Crystal record: Nb6VZn (I4/mmm)

This crystal was built from Nb6WZn (I4/mmm) by replacing W by V.

How was it computed?
The geometry is from r2SCAN (500 eV cutoff) under symmetry constraints. Values from the hybrid HSE06, PBEsol and the machine-learned potential PET-OMat-S follow a separate relaxation.

Computing times, on virtual CPUs of a shared AMD EPYC server
Method | k-points | One run
r2SCAN | 9×9×9 | 76 s on 1 CPU
PBEsol | 9×9×9 | 33 s on 1 CPU
r2SCAN+SOC | 9×9×9 | 82 s on 2 CPUs
HSEsol | 7×7×7 | 38 s on 6 CPUs
HSE06 | 7×7×7 | 35 s on 8 CPUs
PET-OMat-S | n/a | under 1 s on 1 CPU
One run is the wall time to compute the 8-atom cell from scratch, at fixed geometry with those k-points, plus any analysis of its bands, orbitals and charges, which differs between methods.

HSE06 tends to make a metal's bands too wide and its moments too large, so a GGA is often nearer to measurement. The density of states is a broadened average over interpolated bands, and can be 20% or more from the value at the Fermi level itself.

Where are the atoms?
The crystal is tetragonal (I4/mmm). Its primitive cell in POSCAR format:
Nb6VZn
1.0
0 -4.6285 0
-4.6285 0 0
2.3143 -2.3143 -6.3661
Zn Nb V
1 6 1
Direct
0.5 0.5 0
0.2441 0.7559 0.5119
0.7559 0.2441 0.4881
0.6218 0.8782 0.7565
0.3782 0.1218 0.2435
0.1218 0.3782 0.7565
0.8782 0.6218 0.2435
0 0 0

What does the calculation predict?
Property | r2SCAN | HSE06 | PBEsol | PET-OMat-S
Formation energy (eV/atom) | 0.048 | 0.056 | 0.059 | 0.071
Volume per atom (Å³) | 17.05 | 16.92 | 16.59 | 17.36
Bulk modulus (GPa) | n/a | n/a | 175 | 156
Density of states at E_F (states/eV per atom) | 1.18 | 0.95 | 1.20 | n/a
Shear modulus (GPa) | n/a | n/a | 39 | 17
Debye temperature from elasticity (K) | n/a | n/a | 285 | 189
Highest phonon at Γ (cm⁻¹) | n/a | 249 | 248 | 226

It has no band gap in r2SCAN, and the states at the Fermi level are mainly Nb d. It has none in HSEsol or HSE06 either.

What is known of its stability?
At 0 K, r2SCAN finds no imaginary vibration in a supercell of 216 atoms. In r2SCAN it is unstable against its elements.